Tetragonal Fe3Pt2Pd5 from first principles

This crystal was built from Fe3Pt2Ni5 (P4/mmm; itself made from NiFe by substitution) by replacing Ni by Pd.

How was it computed?
PBEsol: plane-wave DFT (VASP), gave the structure
SevenNet-l3i5: machine-learned potential, relaxed for itself

Computing times, on virtual CPUs of a shared Intel Xeon server
Method | k-points | One run
PBEsol (VASP) | 12×12×2 | not given
r2SCAN (VASP) | 12×12×2 | not given
MN15-L (VASP) | 12×12×2 | not given
SevenNet-l3i5 | n/a | under 1 s on 1 CPU
PBEsol+DMFT (w2dynamics) | 14×14×2 | 19 min on 16 CPUs
One run is the wall time to compute the 10-atom cell from scratch, at fixed geometry with those k-points, plus any analysis of its bands, orbitals and charges, which differs between methods. DMFT's k-points and times are for primitive cells, which can have fewer atoms, and one run covers its bands and all the iterations of its loop.

The anisotropy is the energy with the spins across an axis, as a mean over such directions, less that with them along it. Here that axis is the crystal's main axis of symmetry. It is the spin-orbit part alone, with no dipolar or shape energy, for a perfectly ordered crystal at 0 K, from the magnetic force theorem on a finer k-mesh than the one listed (in the first method, 24×24×4). In tests on 17 metals, PBEsol gave the measured sign for 16, but came within a factor of two for only 10. The spins were started parallel, and another order may lie lower.

Where are the atoms?
The crystal is tetragonal, P4/mmm (No. 123), with a = 2.696 Å, c = 19.044 Å. Its sites are Fe 1a (0, 0, 0), 2g (0, 0, 0.4037); Pd 2h (1/2, 1/2, 0.0939), 2h (1/2, 1/2, 0.3095), 1d (1/2, 1/2, 1/2); Pt 2g (0, 0, 0.2017).

What does the calculation predict?
Formation energy (eV/atom): PBEsol gives −0.064, SevenNet-l3i5 gives −0.035
Spin moment per atom (μB): PBEsol gives 1.09
Volume per atom (Å³): PBEsol gives 13.85, SevenNet-l3i5 gives 14.69
Magnetocrystalline anisotropy (positive for an easy axis), in meV/atom: PBEsol gives −0.086

It has no band gap in PBEsol, and the states at the Fermi level are mainly Fe d, Pd d and Pt d. With levels on about a quarter more k-points along each axis than its usual fine mesh, PBEsol gives a magnetocrystalline anisotropy (positive for an easy axis) of −0.069 meV/atom. The force field EAM has no result, as it relaxes the parent to another structure. Dynamical mean-field theory (PBEsol+DMFT in w2dynamics; U = 6.6 eV and J = 0.82 eV on Fe d; U = 5.1 eV and J = 0.7 eV on Pd d) describes the paramagnet at 600 K. Such results depend on U and J. The paramagnet is a bad metal, in which d electrons of Fe scatter too strongly to form quasiparticles, so it has no mass enhancement. It has unscreened d moments of up to 2.9 μB.

What is known of its stability?
At 0 K, SevenNet-l3i5 finds it unstable, with imaginary vibration at the zone centre (down to 83i cm⁻¹).